Relaxed structures: In2GaAlSb4

Superlattices of In2GaAlSb4 and In2GaAlAs4 were built with (001) interfaces. Each has n planes of Sb and then n of As, and n was varied. Indices refer to the conventional cell of the ordered crystal (Cm). Each stands free: its atoms and lattice relaxed, so the two kinds of layer share one in-plane lattice. The two pure crystals are given unstrained, in the same structure.

In2GaAlSb4 (Cm), relaxed in r2SCAN (VASP):
{"group": "Cm", "cell": {"a": 14.932, "b": 4.497, "c": 7.78, "beta": 100.05}, "sites": [["Al", "2a", 0.0003, 0, 0.0004], ["Ga", "2a", 0.0002, 0.5, 0.4999], ["In", "2a", 0.249, 0, 0.7492], ["In", "2a", 0.2493, 0.5, 0.2501], ["Sb", "2a", 0.0563, 0, 0.6846], ["Sb", "2a", 0.0565, 0.5, 0.1864], ["Sb", "2a", 0.3189, 0.5, 0.9396], ["Sb", "2a", 0.3195, 0, 0.4398]]}

In2GaAlSb4 (Cm), relaxed in LDA (SIESTA):
{"group": "Cm", "cell": {"a": 14.769, "b": 4.454, "c": 7.703, "beta": 100.07}, "sites": [["Al", "2a", 0.0007, 0, 0.0005], ["Ga", "2a", 0.0007, 0.5, 0.5], ["In", "2a", 0.2488, 0, 0.7493], ["In", "2a", 0.249, 0.5, 0.2501], ["Sb", "2a", 0.0563, 0, 0.6842], ["Sb", "2a", 0.0564, 0.5, 0.1865], ["Sb", "2a", 0.3187, 0.5, 0.9396], ["Sb", "2a", 0.3194, 0, 0.4398]]}

In2GaAlSb2As2 (Cm), 2 + 2 superlattice, relaxed in r2SCAN (VASP):
{"group": "Cm", "cell": {"a": 14.37, "b": 4.328, "c": 7.492, "beta": 100.18}, "sites": [["Al", "2a", 0.4949, 0.5, 0.0131], ["As", "2a", 0.0523, 0.5, 0.1774], ["As", "2a", 0.3214, 0.5, 0.9478], ["Ga", "2a", 0.0055, 0.5, 0.4851], ["In", "2a", 0.2402, 0.5, 0.2354], ["In", "2a", 0.2581, 0, 0.7663], ["Sb", "2a", 0.0588, 0, 0.6893], ["Sb", "2a", 0.319, 0, 0.4356]]}

In2GaAlSb2As2 (Cm), 2 + 2 superlattice, relaxed in PBEsol (VASP):
{"group": "Cm", "cell": {"a": 14.327, "b": 4.316, "c": 7.471, "beta": 100.21}, "sites": [["Al", "2a", 0.0049, 0, 0.9869], ["As", "2a", 0.1792, 0, 0.0524], ["As", "2a", 0.4476, 0, 0.8221], ["Ga", "2a", 0.4941, 0, 0.5145], ["In", "2a", 0.2422, 0.5, 0.2343], ["In", "2a", 0.2599, 0, 0.7646], ["Sb", "2a", 0.1808, 0.5, 0.5644], ["Sb", "2a", 0.4413, 0.5, 0.3108]]}

In2GaAlSb2As2 (Cm), 2 + 2 superlattice, relaxed in LDA (SIESTA):
{"group": "Cm", "cell": {"a": 14.253, "b": 4.296, "c": 7.431, "beta": 100.22}, "sites": [["Al", "2a", 0.4953, 0.5, 0.0128], ["As", "2a", 0.0525, 0.5, 0.1777], ["As", "2a", 0.3208, 0.5, 0.9473], ["Ga", "2a", 0.0059, 0.5, 0.4859], ["In", "2a", 0.2403, 0.5, 0.2358], ["In", "2a", 0.2574, 0, 0.7654], ["Sb", "2a", 0.0586, 0, 0.6893], ["Sb", "2a", 0.3191, 0, 0.4358]]}

In2GaAlSb2As2 (Cm), 4 + 4 superlattice, relaxed in r2SCAN (VASP):
{"group": "Cm", "cell": {"a": 14.372, "b": 4.337, "c": 14.992, "beta": 100.18}, "sites": [["Al", "2a", 0.0012, 0, 0.984], ["Al", "2a", 0.4994, 0.5, 0.515], ["As", "2a", 0.0479, 0, 0.8305], ["As", "2a", 0.0553, 0.5, 0.5981], ["As", "2a", 0.3153, 0, 0.7144], ["As", "2a", 0.3258, 0.5, 0.4818], ["Ga", "2a", 0.0085, 0.5, 0.2534], ["Ga", "2a", 0.4921, 0, 0.7453], ["In", "2a", 0.2359, 0, 0.8594], ["In", "2a", 0.2465, 0.5, 0.627], ["In", "2a", 0.2522, 0.5, 0.1237], ["In", "2a", 0.2624, 0, 0.3915], ["Sb", "2a", 0.0555, 0.5, 0.0864], ["Sb", "2a", 0.0636, 0, 0.3538], ["Sb", "2a", 0.3143, 0.5, 0.9593], ["Sb", "2a", 0.324, 0, 0.2266]]}

In2GaAlSb2As2 (Cm), 4 + 4 superlattice, relaxed in PBEsol (VASP):
{"group": "Cm", "cell": {"a": 14.326, "b": 4.323, "c": 14.957, "beta": 100.18}, "sites": [["Al", "2a", 0.0018, 0, 0.984], ["Al", "2a", 0.4996, 0.5, 0.5149], ["As", "2a", 0.0481, 0, 0.83], ["As", "2a", 0.0555, 0.5, 0.5982], ["As", "2a", 0.3153, 0, 0.7145], ["As", "2a", 0.3251, 0.5, 0.4819], ["Ga", "2a", 0.0086, 0.5, 0.2533], ["Ga", "2a", 0.4923, 0, 0.7453], ["In", "2a", 0.2359, 0, 0.8594], ["In", "2a", 0.2462, 0.5, 0.6271], ["In", "2a", 0.2521, 0.5, 0.1236], ["In", "2a", 0.2621, 0, 0.3915], ["Sb", "2a", 0.0555, 0.5, 0.0868], ["Sb", "2a", 0.0634, 0, 0.3534], ["Sb", "2a", 0.3145, 0.5, 0.9596], ["Sb", "2a", 0.3239, 0, 0.2267]]}

In2GaAlSb2As2 (Cm), 4 + 4 superlattice, relaxed in LDA (SIESTA):
{"group": "Cm", "cell": {"a": 14.254, "b": 4.301, "c": 14.878, "beta": 100.18}, "sites": [["Al", "2a", 0.0018, 0, 0.9846], ["Al", "2a", 0.4997, 0.5, 0.5145], ["As", "2a", 0.0484, 0, 0.8305], ["As", "2a", 0.0555, 0.5, 0.5979], ["As", "2a", 0.3154, 0, 0.7145], ["As", "2a", 0.325, 0.5, 0.4815], ["Ga", "2a", 0.0086, 0.5, 0.2532], ["Ga", "2a", 0.4928, 0, 0.7456], ["In", "2a", 0.2363, 0, 0.8597], ["In", "2a", 0.2461, 0.5, 0.6269], ["In", "2a", 0.2519, 0.5, 0.1235], ["In", "2a", 0.2615, 0, 0.391], ["Sb", "2a", 0.0554, 0.5, 0.0869], ["Sb", "2a", 0.0632, 0, 0.3534], ["Sb", "2a", 0.3147, 0.5, 0.9598], ["Sb", "2a", 0.3237, 0, 0.2266]]}

In2GaAlAs4 (Cm), relaxed in r2SCAN (VASP):
{"group": "Cm", "cell": {"a": 13.845, "b": 4.166, "c": 7.207, "beta": 100.04}, "sites": [["Al", "2a", 0.0001, 0, 0.0006], ["As", "2a", 0.0551, 0.5, 0.1844], ["As", "2a", 0.0554, 0, 0.6859], ["As", "2a", 0.3204, 0, 0.44], ["As", "2a", 0.321, 0.5, 0.9402], ["Ga", "2a", 0.5, 0, 0.4999], ["In", "2a", 0.249, 0.5, 0.2494], ["In", "2a", 0.2491, 0, 0.7497]]}

In2GaAlAs4 (Cm), relaxed in LDA (SIESTA):
{"group": "Cm", "cell": {"a": 13.749, "b": 4.143, "c": 7.167, "beta": 100.06}, "sites": [["Al", "2a", 0.0005, 0, 0.0007], ["As", "2a", 0.0552, 0.5, 0.1846], ["As", "2a", 0.0554, 0, 0.6855], ["As", "2a", 0.3202, 0, 0.44], ["As", "2a", 0.3206, 0.5, 0.9402], ["Ga", "2a", 0.0005, 0.5, 0.4998], ["In", "2a", 0.2489, 0.5, 0.2495], ["In", "2a", 0.2489, 0, 0.7498]]}
